Relaxed structures: WMoS4

In a sheet of WMoS4, a fraction x of the S atoms was replaced by Te. Every composition used one cell of 6 atoms with 4 of these sites, and the atoms and the in-plane lattice relaxed.

A sheet of WMoTeS3, relaxed in PBE (GPAW):
6
Lattice="3.2698 0 0 0 5.6356 0 0 0 16.2532" pbc="T T F"
S 0 1.87 6.493
S 1.635 4.705 6.561
W 1.635 0.969 8.053
Mo 0 3.732 8.059
S 0 1.877 9.591
Te 1.635 4.696 10.002

A sheet of WMoTe2S2, relaxed in PBE (GPAW):
6
Lattice="3.3584 0 0 0 5.7481 0 0 0 16.3732" pbc="T T F"
Te 1.679 4.78 6.242
S 0 1.914 6.732
W 1.679 0.953 8.186
Mo 0 3.838 8.188
S 1.679 4.798 9.645
Te 0 1.921 10.128

A sheet of WMoTe3S, relaxed in PBE (GPAW):
6
Lattice="3.4486 0 0 0 5.9646 0 0 0 16.4931" pbc="T T F"
Te 1.724 4.978 6.332
S 0 1.977 6.727
W 1.724 1.051 8.173
Mo 0 3.922 8.176
Te 1.724 4.977 9.983
Te 0 1.986 10.088
